Relaxed structures: RbF

Films of RbF with (001) faces were cut to different thicknesses. Each has the bulk's composition, and bare surfaces. The in-plane lattice was held at the bulk's, and all atoms relaxed.

The (001) surface of RbF (Fm-3m), 5.7 Å film, relaxed in PBE (Quantum ESPRESSO):
4
Lattice="4.0564 0 0 0 4.0564 0 0 0 15.8707" pbc="T T F"
Rb 2.028 2.028 6.504
F 0 0 6.593
F 2.028 2.028 9.277
Rb 0 0 9.367

The (001) surface of RbF (Fm-3m), 23.0 Å film, relaxed in PBE (Quantum ESPRESSO):
16
Lattice="4.0564 0 0 0 4.0564 0 0 0 33.0948" pbc="T T F"
Rb 2.028 2.028 6.508
F 0 0 6.561
F 2.028 2.028 9.345
Rb 0 0 9.372
F 0 0 12.246
Rb 2.028 2.028 12.237
Rb 0 0 15.113
F 2.028 2.028 15.109
F 0 0 17.986
Rb 2.028 2.028 17.982
F 2.028 2.028 20.848
Rb 0 0 20.858
F 0 0 23.75
Rb 2.028 2.028 23.722
F 2.028 2.028 26.534
Rb 0 0 26.587
